Relaxed structures: Ga4SbP3

In Ga4SbP3, every P atom was replaced by N or As. Each began in the structure of Ga4SbP3, and the atoms and the lattice relaxed within its symmetry.

Ga4SbP3 (P63mc), relaxed in r2SCAN (VASP):
{"group": "P6_3mc", "cell": {"a": 7.92, "c": 6.531}, "sites": [["Ga", "2b", "1/3", "2/3", 0.0268], ["Ga", "6c", 0.1563, 0.3127, 0.4906], ["P", "6c", 0.1637, 0.3273, 0.1263], ["Sb", "2b", "1/3", "2/3", 0.6265]]}

Ga4SbP3 (P63mc), relaxed in LDA (GPAW):
{"group": "P6_3mc", "cell": {"a": 7.871, "c": 6.487}, "sites": [["Ga", "2b", "1/3", "2/3", 0.0256], ["Ga", "6c", 0.1572, 0.3144, 0.4911], ["P", "6c", 0.1641, 0.3281, 0.126], ["Sb", "2b", "1/3", "2/3", 0.627]]}

Ga4SbP3 (P63mc), relaxed in LAK (VASP):
{"group": "P6_3mc", "cell": {"a": 8.033, "c": 6.626}, "sites": [["Ga", "2b", "1/3", "2/3", 0.0262], ["Ga", "6c", 0.1559, 0.3117, 0.4909], ["P", "6c", 0.1635, 0.327, 0.1265], ["Sb", "2b", "1/3", "2/3", 0.6256]]}

Ga4SbN3 (P63mc), relaxed in r2SCAN (VASP):
{"group": "P6_3mc", "cell": {"a": 7.03, "c": 5.607}, "sites": [["Ga", "2b", "1/3", "2/3", 0.0813], ["Ga", "6c", 0.1413, 0.2827, 0.4753], ["N", "6c", 0.1549, 0.3098, 0.1233], ["Sb", "2b", "1/3", "2/3", 0.6271]]}

Ga4SbN3 (P63mc), relaxed in PBEsol (VASP):
{"group": "P6_3mc", "cell": {"a": 7.009, "c": 5.591}, "sites": [["Ga", "2b", "1/3", "2/3", 0.0851], ["Ga", "6c", 0.1412, 0.2823, 0.4742], ["N", "6c", 0.155, 0.31, 0.1226], ["Sb", "2b", "1/3", "2/3", 0.6285]]}

Ga4SbAs3 (P63mc), relaxed in r2SCAN (VASP):
{"group": "P6_3mc", "cell": {"a": 8.157, "c": 6.727}, "sites": [["As", "6c", 0.1646, 0.3292, 0.8739], ["Ga", "2b", "1/3", "2/3", 0.9817], ["Ga", "6c", 0.1599, 0.3197, 0.5064], ["Sb", "2b", "1/3", "2/3", 0.3736]]}

Ga4SbAs3 (P63mc), relaxed in PBEsol (VASP):
{"group": "P6_3mc", "cell": {"a": 8.144, "c": 6.709}, "sites": [["As", "6c", 0.1647, 0.3294, 0.1261], ["Ga", "2b", "1/3", "2/3", 0.0182], ["Ga", "6c", 0.1598, 0.3196, 0.4938], ["Sb", "2b", "1/3", "2/3", 0.6261]]}

Ga4SbAs3 (P63mc), relaxed in LDA (GPAW):
{"group": "P6_3mc", "cell": {"a": 8.086, "c": 6.662}, "sites": [["As", "6c", 0.1649, 0.3298, 0.126], ["Ga", "2b", "1/3", "2/3", 0.0171], ["Ga", "6c", 0.1603, 0.3207, 0.4941], ["Sb", "2b", "1/3", "2/3", 0.6263]]}

Ga4SbAs3 (P63mc), relaxed in LAK (VASP):
{"group": "P6_3mc", "cell": {"a": 8.299, "c": 6.853}, "sites": [["As", "6c", 0.1642, 0.3284, 0.1257], ["Ga", "2b", "1/3", "2/3", 0.021], ["Ga", "6c", 0.161, 0.322, 0.4921], ["Sb", "2b", "1/3", "2/3", 0.6294]]}

Ga4SbAs3 (P63mc), held on the lattice of Ga4SbP3, relaxed in r2SCAN (VASP):
{"group": "P6_3mc", "cell": {"a": 7.92, "c": 6.532}, "sites": [["As", "6c", 0.1649, 0.3297, 0.1261], ["Ga", "2b", "1/3", "2/3", 0.0192], ["Ga", "6c", 0.1597, 0.3194, 0.4931], ["Sb", "2b", "1/3", "2/3", 0.6273]]}

Ga4SbAs3 (P63mc), held on the lattice of Ga4SbP3, relaxed in PBEsol (VASP):
{"group": "P6_3mc", "cell": {"a": 7.898, "c": 6.508}, "sites": [["As", "6c", 0.1649, 0.3298, 0.1258], ["Ga", "2b", "1/3", "2/3", 0.02], ["Ga", "6c", 0.1598, 0.3196, 0.493], ["Sb", "2b", "1/3", "2/3", 0.6277]]}
